Relaxed structures: InCu3O2

A uniaxial stress strained InCu3O2 along [100]. Positive strain is tensile. Indices refer to the conventional cell of the ordered crystal (P2). The atoms and the rest of the lattice relaxed, so that the only stress is the imposed one.

InCu3O2 (P2), -1.2% uniaxial strain along [100], relaxed in PBE (VASP):
{"group": "P2", "cell": {"a": 4.595, "b": 4.413, "c": 9.757, "beta": 101.46}, "sites": [["Cu", "2e", 0.2083, 0.2863, 0.9015], ["Cu", "2e", 0.2835, 0.7899, 0.1028], ["Cu", "2e", 0.2869, 0.2052, 0.3519], ["In", "2e", 0.2436, 0.7244, 0.6437], ["O", "1c", 0.5, 0.5475, 0], ["O", "1d", 0.5, 0.416, 0.5], ["O", "2e", 0.0527, 0.0124, 0.2017]]}

InCu3O2 (P2), +1.2% uniaxial strain along [100], relaxed in PBE (VASP):
{"group": "P2", "cell": {"a": 4.706, "b": 4.373, "c": 9.625, "beta": 101.76}, "sites": [["Cu", "2e", 0.21, 0.284, 0.9017], ["Cu", "2e", 0.285, 0.788, 0.1034], ["Cu", "2e", 0.2859, 0.206, 0.3511], ["In", "2e", 0.2462, 0.7302, 0.6425], ["O", "1c", 0.5, 0.5457, 0], ["O", "1d", 0.5, 0.4199, 0.5], ["O", "2e", 0.0519, 0.009, 0.2007]]}

InCu3O2 (P2), +2.4% uniaxial strain along [100], relaxed in PBE (VASP) (doubtful):
{"group": "P2", "cell": {"a": 4.762, "b": 4.35, "c": 9.565, "beta": 101.92}, "sites": [["Cu", "2e", 0.2105, 0.2815, 0.9017], ["Cu", "2e", 0.2861, 0.7862, 0.1037], ["Cu", "2e", 0.2863, 0.2071, 0.3508], ["In", "2e", 0.2471, 0.7348, 0.6418], ["O", "1c", 0.5, 0.5433, 0], ["O", "1d", 0.5, 0.4235, 0.5], ["O", "2e", 0.0527, 0.007, 0.2004]]}

InCu3O2 (P2), +2.4% uniaxial strain along [100], other dimensions held, relaxed in PBE (VASP):
{"group": "P2", "cell": {"a": 4.762, "b": 4.391, "c": 9.704, "beta": 101.88}, "sites": [["Cu", "2e", 0.2088, 0.286, 0.9024], ["Cu", "2e", 0.2862, 0.7911, 0.1019], ["Cu", "2e", 0.2871, 0.2047, 0.3503], ["In", "2e", 0.2479, 0.724, 0.6434], ["O", "1c", 0.5, 0.546, 0], ["O", "1d", 0.5, 0.4139, 0.5], ["O", "2e", 0.0562, 0.0142, 0.1986]]}
